Crystal record: NaMn4O8 (C2/m)

The starting structure is Materials Project mp-1016155.

VASP relaxed the atoms and the lattice in PBE+U, with PBE PAW potentials (O, Na_pv, Mn_pv), a 520 eV cutoff, Gaussian smearing of 0.05 eV, U = 3.9 eV on Mn d and 5×5×4 k-points along the computed cell's own vectors. r2SCAN was run once at that geometry, with no U, from the same starting spins. The spins are collinear and spin–orbit coupling is left out, so no moment has an orbital part. An atom's moment is the part within a sphere round it, so the atoms' moments needn't add up to the cell's. In a test, such moments on V to Ni lay typically 0.2 to 0.4 μB from measured ordered moments. In a test, a search of spin orders like the one below ended with antiparallel spins for three in four known antiferromagnets, and with parallel ones for seven in eight ferromagnets.

Computing times, on virtual CPUs of a shared server
Method | k-points | Work | Runs | Total CPU time
PBE+U (VASP) | 5×5×4 | 1 cell of 13 atoms, relaxed | 4 | 66 min
r2SCAN (VASP) | 5×5×4 | 1 cell of 13 atoms, fixed geometry | 1 | 48 min
A total includes any relaxation, mostly from another method's geometry, and further runs for band edges, spin states, other properties or references, whose cells and meshes can differ.

The PBE+U formation energy is against the pure elements, each relaxed by the same method but with no U on Mn. It includes the fitted corrections of Wang et al. (2021) that the Materials Project uses: −0.687 eV for each O and −1.668 eV for each Mn. In a test on known compounds, such values lay typically 0.05 eV per atom from measured enthalpies, and over 0.18 in one case of ten. It doesn't show whether the crystal is stable against other compounds.

The crystal is monoclinic (C2/m). Its 13-atom cell in fractional coordinates:
a, b, c = 5.93, 5.93, 6.741 Å; α, β, γ = 116.52°, 116.52°, 58.65°
O 0.2216 0.2216 0.1694
O 0.7229 0.2161 0.1662
O 0.7454 0.7454 0.1808
O 0.2161 0.7229 0.1662
O 0.2546 0.2546 0.8192
O 0.7839 0.2771 0.8338
O 0.7784 0.7784 0.8306
O 0.2771 0.7839 0.8338
Na 0 0 0.5
Mn 0 0 0
Mn 0.5 0 0
Mn 0 0.5 0
Mn 0.5 0.5 0

Spin moments in μB, in the same order of atoms:
PBE+U: −0.15 −0.11 0.00 −0.11 0.00 −0.11 −0.15 −0.11 0.00 3.26 3.21 3.21 3.88
r2SCAN: −0.05 −0.03 0.09 −0.03 0.09 −0.03 −0.05 −0.03 0.00 3.03 2.99 2.99 3.75

Property | Method and value
Net spin moment of the 13-atom cell | PBE+U gives 13.00 μB, r2SCAN gives 13.00 μB
Formation energy | PBE+U gives −1.921 eV/atom
Volume | PBE+U gives 13.38 Å³ per atom

In PBE+U the state given has parallel spins, and a gap at the computed k-points. Its spins started with sizes of 5 μB on Mn. The crystal was first relaxed from a start with parallel spins, and two other patterns of signs were then tried at that geometry. The first state is the one given. The nearest other had antiparallel spins that don't cancel, with a net moment of 1.00 μB for this cell, and lay 26 meV per atom of Mn above it. An order that wasn't tried may lie lower. The relaxation kept the symmetry of the atoms and their starting spins. Any distortions of under 0.02 Å were then averaged out.